Relaxed structures: Cs2BaCaZnSe4

Biaxial strain was applied to Cs2BaCaZnSe4 in the (010) plane. Positive strain is tensile. Indices refer to the conventional cell of the ordered crystal (Cm). The atoms and the rest of the lattice relaxed, so that the only stress is the imposed one.

Cs2BaCaZnSe4 (Cm), relaxed in BEEF-vdW (VASP):
{"group": "Cm", "cell": {"a": 18.001, "b": 4.622, "c": 8.755, "beta": 109.08}, "sites": [["Ba", "2a", 0.0148, 0, 0.0221], ["Ca", "2a", 0.3225, 0, 0.0136], ["Cs", "2a", 0.1222, 0, 0.5413], ["Cs", "2a", 0.3759, 0.5, 0.468], ["Se", "2a", 0.0367, 0.5, 0.7786], ["Se", "2a", 0.2034, 0, 0.154], ["Se", "2a", 0.2795, 0.5, 0.8176], ["Se", "2a", 0.4716, 0, 0.2443], ["Zn", "2a", 0.1733, 0.5, 0.9606]]}

Cs2BaCaZnSe4 (Cm), +1% biaxial strain in the (010) plane, relaxed in r2SCAN (our DFT code):
{"group": "Cm", "cell": {"a": 17.996, "b": 4.517, "c": 8.722, "beta": 109.38}, "sites": [["Ba", "2a", 0.0155, 0, 0.0234], ["Ca", "2a", 0.3225, 0, 0.0142], ["Cs", "2a", 0.1209, 0, 0.5424], ["Cs", "2a", 0.3805, 0.5, 0.4738], ["Se", "2a", 0.0378, 0.5, 0.7787], ["Se", "2a", 0.2022, 0, 0.1459], ["Se", "2a", 0.2762, 0.5, 0.8163], ["Se", "2a", 0.4712, 0, 0.246], ["Zn", "2a", 0.1732, 0.5, 0.9593]]}

Cs2BaCaZnSe4 (Cm), +1% biaxial strain in the (010) plane, relaxed in PBEsol (our DFT code):
{"group": "Cm", "cell": {"a": 17.772, "b": 4.441, "c": 8.561, "beta": 109.17}, "sites": [["Ba", "2a", 0.4835, 0.5, 0.975], ["Ca", "2a", 0.1771, 0.5, 0.9873], ["Cs", "2a", 0.1184, 0, 0.5245], ["Cs", "2a", 0.3795, 0.5, 0.4563], ["Se", "2a", 0.0286, 0.5, 0.7505], ["Se", "2a", 0.225, 0, 0.1899], ["Se", "2a", 0.2977, 0.5, 0.8525], ["Se", "2a", 0.4635, 0, 0.2239], ["Zn", "2a", 0.3267, 0, 0.0401]]}

Cs2BaCaZnSe4 (Cm), +1% biaxial strain in the (010) plane, relaxed in BEEF-vdW (VASP):
{"group": "Cm", "cell": {"a": 18.183, "b": 4.596, "c": 8.843, "beta": 109.06}, "sites": [["Ba", "2a", 0.0162, 0, 0.0237], ["Ca", "2a", 0.3221, 0, 0.0138], ["Cs", "2a", 0.1217, 0, 0.5423], ["Cs", "2a", 0.3771, 0.5, 0.4688], ["Se", "2a", 0.0376, 0.5, 0.7803], ["Se", "2a", 0.2034, 0, 0.1519], ["Se", "2a", 0.2782, 0.5, 0.8173], ["Se", "2a", 0.4705, 0, 0.242], ["Zn", "2a", 0.1733, 0.5, 0.9599]]}

Cs2BaCaZnSe4 (Cm), +2% biaxial strain in the (010) plane, relaxed in r2SCAN (our DFT code):
{"group": "Cm", "cell": {"a": 18.174, "b": 4.493, "c": 8.808, "beta": 109.38}, "sites": [["Ba", "2a", 0.483, 0.5, 0.9747], ["Ca", "2a", 0.1779, 0.5, 0.9857], ["Cs", "2a", 0.1177, 0, 0.5252], ["Cs", "2a", 0.3797, 0.5, 0.4559], ["Se", "2a", 0.0299, 0.5, 0.7562], ["Se", "2a", 0.2254, 0, 0.184], ["Se", "2a", 0.2979, 0.5, 0.8566], ["Se", "2a", 0.4616, 0, 0.2197], ["Zn", "2a", 0.3269, 0, 0.0418]]}

Cs2BaCaZnSe4 (Cm), +2% biaxial strain in the (010) plane, relaxed in PBEsol (our DFT code):
{"group": "Cm", "cell": {"a": 17.948, "b": 4.416, "c": 8.646, "beta": 109.17}, "sites": [["Ba", "2a", 0.4821, 0.5, 0.9731], ["Ca", "2a", 0.1775, 0.5, 0.9872], ["Cs", "2a", 0.1162, 0, 0.5232], ["Cs", "2a", 0.3801, 0.5, 0.4545], ["Se", "2a", 0.0297, 0.5, 0.7528], ["Se", "2a", 0.2266, 0, 0.1902], ["Se", "2a", 0.2979, 0.5, 0.8552], ["Se", "2a", 0.463, 0, 0.2223], ["Zn", "2a", 0.3269, 0, 0.0413]]}

Cs2BaCaZnSe4 (Cm), +2% biaxial strain in the (010) plane, relaxed in BEEF-vdW (VASP):
{"group": "Cm", "cell": {"a": 18.363, "b": 4.572, "c": 8.931, "beta": 109.06}, "sites": [["Ba", "2a", 0.4824, 0.5, 0.9747], ["Ca", "2a", 0.1782, 0.5, 0.9862], ["Cs", "2a", 0.1217, 0, 0.5312], ["Cs", "2a", 0.3788, 0.5, 0.4562], ["Se", "2a", 0.0306, 0.5, 0.7604], ["Se", "2a", 0.2233, 0, 0.1829], ["Se", "2a", 0.2966, 0.5, 0.8501], ["Se", "2a", 0.4617, 0, 0.2179], ["Zn", "2a", 0.3267, 0, 0.0406]]}

Cs2BaCaZnSe4 (Cm), +3% biaxial strain in the (010) plane, relaxed in r2SCAN (our DFT code):
{"group": "Cm", "cell": {"a": 18.352, "b": 4.471, "c": 8.895, "beta": 109.38}, "sites": [["Ba", "2a", 0.4815, 0.5, 0.9728], ["Ca", "2a", 0.1783, 0.5, 0.9859], ["Cs", "2a", 0.1158, 0, 0.5249], ["Cs", "2a", 0.3803, 0.5, 0.4537], ["Se", "2a", 0.031, 0.5, 0.7587], ["Se", "2a", 0.227, 0, 0.1843], ["Se", "2a", 0.298, 0.5, 0.8591], ["Se", "2a", 0.4611, 0, 0.218], ["Zn", "2a", 0.3271, 0, 0.0427]]}

Cs2BaCaZnSe4 (Cm), +3% biaxial strain in the (010) plane, relaxed in PBEsol (our DFT code):
{"group": "Cm", "cell": {"a": 18.124, "b": 4.394, "c": 8.73, "beta": 109.17}, "sites": [["Ba", "2a", 0.4807, 0.5, 0.9713], ["Ca", "2a", 0.178, 0.5, 0.9873], ["Cs", "2a", 0.1139, 0, 0.5224], ["Cs", "2a", 0.3805, 0.5, 0.4523], ["Se", "2a", 0.0307, 0.5, 0.7554], ["Se", "2a", 0.2283, 0, 0.1903], ["Se", "2a", 0.2982, 0.5, 0.8579], ["Se", "2a", 0.4626, 0, 0.2208], ["Zn", "2a", 0.3271, 0, 0.0424]]}

Cs2BaCaZnSe4 (Cm), +3% biaxial strain in the (010) plane, relaxed in BEEF-vdW (VASP):
{"group": "Cm", "cell": {"a": 18.543, "b": 4.551, "c": 9.018, "beta": 109.06}, "sites": [["Ba", "2a", 0.4809, 0.5, 0.9728], ["Ca", "2a", 0.1786, 0.5, 0.9864], ["Cs", "2a", 0.1204, 0, 0.5313], ["Cs", "2a", 0.3793, 0.5, 0.4542], ["Se", "2a", 0.0316, 0.5, 0.7629], ["Se", "2a", 0.2248, 0, 0.183], ["Se", "2a", 0.2966, 0.5, 0.8522], ["Se", "2a", 0.4611, 0, 0.216], ["Zn", "2a", 0.3268, 0, 0.0412]]}

Cs2BaCaZnSe4 (Cm), +3% biaxial strain in the (010) plane, other dimensions held, relaxed in r2SCAN (our DFT code):
{"group": "Cm", "cell": {"a": 18.352, "b": 4.545, "c": 8.895, "beta": 109.38}, "sites": [["Ba", "2a", 0.4816, 0.5, 0.9728], ["Ca", "2a", 0.1784, 0.5, 0.9873], ["Cs", "2a", 0.1163, 0, 0.5292], ["Cs", "2a", 0.3804, 0.5, 0.4508], ["Se", "2a", 0.0307, 0.5, 0.7601], ["Se", "2a", 0.2265, 0, 0.1817], ["Se", "2a", 0.298, 0.5, 0.86], ["Se", "2a", 0.4611, 0, 0.2159], ["Zn", "2a", 0.327, 0, 0.0422]]}

Cs2BaCaZnSe4 (Cm), +3% biaxial strain in the (010) plane, other dimensions held, relaxed in PBEsol (our DFT code):
{"group": "Cm", "cell": {"a": 18.124, "b": 4.469, "c": 8.73, "beta": 109.17}, "sites": [["Ba", "2a", 0.4809, 0.5, 0.9716], ["Ca", "2a", 0.1782, 0.5, 0.9887], ["Cs", "2a", 0.1143, 0, 0.5266], ["Cs", "2a", 0.3805, 0.5, 0.449], ["Se", "2a", 0.0305, 0.5, 0.7569], ["Se", "2a", 0.2276, 0, 0.1876], ["Se", "2a", 0.2983, 0.5, 0.8592], ["Se", "2a", 0.4626, 0, 0.2186], ["Zn", "2a", 0.3271, 0, 0.0418]]}

Cs2BaCaZnSe4 (Cm), +3% biaxial strain in the (010) plane, other dimensions held, relaxed in BEEF-vdW (VASP):
{"group": "Cm", "cell": {"a": 18.543, "b": 4.622, "c": 9.018, "beta": 109.06}, "sites": [["Ba", "2a", 0.0192, 0, 0.0273], ["Ca", "2a", 0.3213, 0, 0.0124], ["Cs", "2a", 0.1205, 0, 0.5482], ["Cs", "2a", 0.3784, 0.5, 0.4641], ["Se", "2a", 0.0391, 0.5, 0.7861], ["Se", "2a", 0.2036, 0, 0.1475], ["Se", "2a", 0.2758, 0.5, 0.8194], ["Se", "2a", 0.4686, 0, 0.2359], ["Zn", "2a", 0.1734, 0.5, 0.959]]}
